Relaxed structures: MnNiCl4

In a sheet of MnNiCl4, a fraction x of the Ni atoms was replaced by Pt. Every composition used one cell of 12 atoms with 2 of these sites, and the atoms and the in-plane lattice relaxed.

A sheet of Mn2NiPtCl8, spin-polarized, not the ground state, relaxed in PBEsol:
12
Lattice="0 -6.9409 0 6.4965 3.4704 0 0 0 15.7725" pbc="T T F"
Cl 6.03 1.735 6.301
Cl 2.312 -3.55 6.614
Cl 5.232 -1.735 6.554
Cl 2.312 0.08 6.614
Mn 0 -3.47 7.886
Ni 3.248 -1.735 7.886
Mn 0 0 7.886
Pt 3.248 1.735 7.886
Cl 4.185 -3.55 9.159
Cl 1.265 -1.735 9.219
Cl 4.185 0.08 9.159
Cl 0.466 -5.206 9.472
